Relaxed structures: ZrMoN2

In ZrMoN2, every Mo atom was replaced by Ru or W. Each began in the structure of ZrMoN2, and the atoms and the lattice relaxed within its symmetry.

ZrWN2 (R-3m), unstable to distortion according to a learned potential, relaxed in PBEsol (VASP):
{"group": "R-3m", "cell": {"a": 3.146, "c": 15.094}, "sites": [["N", "6c", 0, 0, 0.2463], ["W", "3b", 0, 0, 0.5], ["Zr", "3a", 0, 0, 0]]}
